Relaxed structures: Sr2Ta2O7

Films of Sr2Ta2O7 with (110) faces were cut to different thicknesses. Each has the bulk's composition, and bare surfaces. Indices refer to the conventional cell of the ordered crystal (C2/m). The in-plane lattice was held at the bulk's, and all atoms relaxed.

The (110) surface of Sr2Ta2O7 (C2/m), 5.6 Å film, relaxed in HSE06:
11
Lattice="5.7016 0.002 0 -0.6947 6.1497 0 0 0 17.866" pbc="T T F"
O 1.279 1.64 6.647
O 3.29 4.03 6.641
Sr 4.491 6.151 7.189
Ta 2.439 2.707 7.56
O 3.69 1.567 8.342
O 1.458 3.598 8.933
O 4.928 5.631 9.524
Ta 0.478 4.488 10.306
Sr 4.127 1.046 10.677
O 5.328 3.168 11.225
O 1.637 5.555 11.219

The (110) surface of Sr2Ta2O7 (C2/m), 11.2 Å film, relaxed in HSE06:
22
Lattice="5.7016 0.002 0 -0.6947 6.1497 0 0 0 23.4414" pbc="T T F"
O 1.207 1.718 6.714
O 3.213 4.028 6.755
Sr 4.525 6.108 7.062
Ta 2.427 2.665 7.672
O 3.708 1.439 8.248
O 1.569 3.442 9.209
O -0.47 5.508 9.277
Ta 0.467 4.435 10.438
Sr 4.327 0.848 10.56
O 5.182 3.05 11.116
O 1.973 5.178 11.421
O -0.449 5.614 12.02
O 2.738 1.594 12.326
Sr 3.594 3.796 12.881
Ta 1.752 0.207 13.003
O 0.65 1.2 14.232
O 1.994 5.284 14.164
O 4.213 3.205 15.193
Ta -0.209 1.977 15.77
Sr 2.701 4.686 16.379
O 4.707 0.616 16.687
O 1.012 2.924 16.727

The (110) surface of Sr2Ta2O7 (C2/m), 16.7 Å film, relaxed in HSE06:
33
Lattice="5.7016 0.002 0 -0.6947 6.1497 0 0 0 29.0167" pbc="T T F"
O 1.214 1.708 6.69
O 3.235 4.011 6.74
Sr 4.522 6.11 7.063
Ta 2.428 2.657 7.653
O 3.693 1.428 8.255
O 1.553 3.459 9.168
O -0.483 5.533 9.288
Ta 0.465 4.433 10.416
Sr 4.294 0.818 10.574
O 5.18 3.031 11.065
O 1.957 5.158 11.392
O -0.461 5.601 12.06
O 2.69 1.525 12.39
Sr 3.578 3.744 12.766
Ta 1.722 0.138 13.09
O 2.016 5.126 14.105
O 0.761 1.044 14.508
O 4.512 3.115 14.912
Ta -0.201 1.951 15.927
Sr 2.95 4.497 16.251
O 4.533 0.566 16.627
O 1.288 2.638 16.957
O 4.571 3.082 17.625
O 1.348 5.21 17.952
Sr 2.929 1.273 18.443
Ta 0.362 3.805 18.601
O 1.309 2.705 19.729
O 4.974 4.782 19.849
O 3.529 0.663 20.762
Ta 4.1 5.583 21.364
Sr 2.006 2.131 21.954
O 0.307 0.381 22.327
O 3.293 4.229 22.277
